Relaxed structures: ScNi2Al

In ScNi2Al, every Sc atom was replaced by Ti or Y. Each began in the structure of ScNi2Al, and the atoms and the lattice relaxed within its symmetry.

ScNi2Al (P4/mmm), relaxed in PBEsol (our DFT code):
{"group": "P4/mmm", "cell": {"a": 2.982, "c": 6.063}, "sites": [["Al", "1b", 0, 0, 0.5], ["Ni", "2h", 0.5, 0.5, 0.2763], ["Sc", "1a", 0, 0, 0]]}

ScNi2Al (P4/mmm), relaxed in mBEEF (VASP):
{"group": "P4/mmm", "cell": {"a": 2.977, "c": 6.145}, "sites": [["Al", "1b", 0, 0, 0.5], ["Ni", "2h", 0.5, 0.5, 0.2826], ["Sc", "1a", 0, 0, 0]]}

TiNi2Al (P4/mmm), relaxed in mBEEF (VASP):
{"group": "P4/mmm", "cell": {"a": 2.938, "c": 5.793}, "sites": [["Al", "1b", 0, 0, 0.5], ["Ni", "2h", 0.5, 0.5, 0.2514], ["Ti", "1a", 0, 0, 0]]}

YNi2Al (P4/mmm), unstable to distortion according to a learned potential, relaxed in PBEsol (our DFT code):
{"group": "P4/mmm", "cell": {"a": 3.047, "c": 6.439}, "sites": [["Al", "1b", 0, 0, 0.5], ["Ni", "2h", 0.5, 0.5, 0.2992], ["Y", "1a", 0, 0, 0]]}

YNi2Al (P4/mmm), unstable to distortion according to a learned potential, relaxed in mBEEF (VASP):
{"group": "P4/mmm", "cell": {"a": 3.058, "c": 6.466}, "sites": [["Al", "1b", 0, 0, 0.5], ["Ni", "2h", 0.5, 0.5, 0.3024], ["Y", "1a", 0, 0, 0]]}

YNi2Al (P4/mmm), held on the lattice of ScNi2Al, relaxed in r2SCAN (our DFT code):
{"group": "P4/mmm", "cell": {"a": 2.988, "c": 6.112}, "sites": [["Al", "1b", 0, 0, 0.5], ["Ni", "2h", 0.5, 0.5, 0.297], ["Y", "1a", 0, 0, 0]]}

YNi2Al (P4/mmm), held on the lattice of ScNi2Al, relaxed in PBEsol (our DFT code):
{"group": "P4/mmm", "cell": {"a": 2.982, "c": 6.063}, "sites": [["Al", "1b", 0, 0, 0.5], ["Ni", "2h", 0.5, 0.5, 0.2949], ["Y", "1a", 0, 0, 0]]}

YNi2Al (P4/mmm), held on the lattice of ScNi2Al, relaxed in mBEEF (VASP):
{"group": "P4/mmm", "cell": {"a": 2.978, "c": 6.144}, "sites": [["Al", "1b", 0, 0, 0.5], ["Ni", "2h", 0.5, 0.5, 0.2983], ["Y", "1a", 0, 0, 0]]}
